Relaxed structures: Mg4SeTe3

In Mg4SeTe3, one Se atom in 4 was replaced by P or Cl. All runs used one cell of 32 atoms, in which the atoms and the lattice relaxed.

Mg4SeTe3 (P-4m2), relaxed in r2SCAN (VASP):
{"group": "P-4m2", "cell": {"a": 4.486, "c": 12.59}, "sites": [["Mg", "2g", 0, 0.5, 0.3925], ["Mg", "2g", 0, 0.5, 0.8687], ["Se", "1d", 0, 0, 0.5], ["Te", "1a", 0, 0, 0], ["Te", "2f", 0.5, 0.5, 0.2621]]}

Mg4SeTe3 (P-4m2), relaxed in PBEsol+D3(BJ) (SIESTA):
{"group": "P-4m2", "cell": {"a": 4.436, "c": 12.455}, "sites": [["Mg", "2g", 0, 0.5, 0.3915], ["Mg", "2g", 0, 0.5, 0.8691], ["Se", "1d", 0, 0, 0.5], ["Te", "1a", 0, 0, 0], ["Te", "2f", 0.5, 0.5, 0.2615]]}

P substituting for Se in Mg4SeTe3 (P-4m2), 1 in 4, spin-polarized, relaxed in r2SCAN (VASP):
{"group": "I-4m2", "cell": {"a": 9.036, "c": 24.746}, "sites": [["Mg", "8i", 0, 0.2476, 0.4449], ["Mg", "8i", 0, 0.2484, 0.1842], ["Mg", "8i", 0, 0.2521, 0.6833], ["Mg", "8i", 0, 0.2527, 0.9517], ["P", "2a", 0, 0, 0], ["Se", "2b", 0, 0, 0.5], ["Se", "4f", 0, 0.5, 0.0036], ["Te", "2c", 0, 0.5, 0.25], ["Te", "2d", 0, 0.5, 0.75], ["Te", "4e", 0, 0, 0.2514], ["Te", "16j", 0.2454, 0.2493, 0.8822]]}

P substituting for Se in Mg4SeTe3 (P-4m2), 1 in 4, spin-polarized, relaxed in PBEsol+D3(BJ) (SIESTA):
{"group": "I-4m2", "cell": {"a": 8.968, "c": 24.232}, "sites": [["Mg", "8i", 0, 0.247, 0.4442], ["Mg", "8i", 0, 0.2477, 0.1845], ["Mg", "8i", 0, 0.2512, 0.9528], ["Mg", "8i", 0, 0.253, 0.6829], ["P", "2a", 0, 0, 0], ["Se", "2b", 0, 0, 0.5], ["Se", "4f", 0, 0.5, 0.0044], ["Te", "2c", 0, 0.5, 0.25], ["Te", "2d", 0, 0.5, 0.75], ["Te", "4e", 0, 0, 0.2523], ["Te", "16j", 0.2436, 0.2487, 0.8823]]}

Cl substituting for Se in Mg4SeTe3 (P-4m2), 1 in 4, spin-polarized, relaxed in r2SCAN (VASP):
{"group": "I-4m2", "cell": {"a": 9.004, "c": 25.125}, "sites": [["Cl", "2a", 0, 0, 0], ["Mg", "8i", 0, 0.2481, 0.4461], ["Mg", "8i", 0, 0.2491, 0.185], ["Mg", "8i", 0, 0.251, 0.6844], ["Mg", "8i", 0, 0.2591, 0.9469], ["Se", "2b", 0, 0, 0.5], ["Se", "4f", 0, 0.5, 0.0022], ["Te", "2c", 0, 0.5, 0.25], ["Te", "2d", 0, 0.5, 0.75], ["Te", "4e", 0, 0, 0.2506], ["Te", "16j", 0.2482, 0.249, 0.8813]]}

Cl substituting for Se in Mg4SeTe3 (P-4m2), 1 in 4, spin-polarized, relaxed in PBEsol (VASP):
{"group": "I-4m2", "cell": {"a": 8.991, "c": 25.016}, "sites": [["Cl", "2a", 0, 0, 0], ["Mg", "8i", 0, 0.2477, 0.4459], ["Mg", "8i", 0, 0.2489, 0.1851], ["Mg", "8i", 0, 0.2513, 0.6842], ["Mg", "8i", 0, 0.2584, 0.9474], ["Se", "2b", 0, 0, 0.5], ["Se", "4f", 0, 0.5, 0.0026], ["Te", "2c", 0, 0.5, 0.25], ["Te", "2d", 0, 0.5, 0.75], ["Te", "4e", 0, 0, 0.2509], ["Te", "16j", 0.2479, 0.2489, 0.8813]]}

Cl substituting for Se in Mg4SeTe3 (P-4m2), 1 in 4, spin-polarized, relaxed in PBEsol+D3(BJ) (SIESTA):
{"group": "I-4m2", "cell": {"a": 8.919, "c": 24.781}, "sites": [["Cl", "2a", 0, 0, 0], ["Mg", "8i", 0, 0.2474, 0.4449], ["Mg", "8i", 0, 0.2487, 0.1851], ["Mg", "8i", 0, 0.2517, 0.6842], ["Mg", "8i", 0, 0.257, 0.9481], ["Se", "2b", 0, 0, 0.5], ["Se", "4f", 0, 0.5, 0.0033], ["Te", "2c", 0, 0.5, 0.25], ["Te", "2d", 0, 0.5, 0.75], ["Te", "4e", 0, 0, 0.251], ["Te", "16j", 0.2467, 0.2489, 0.8812]]}
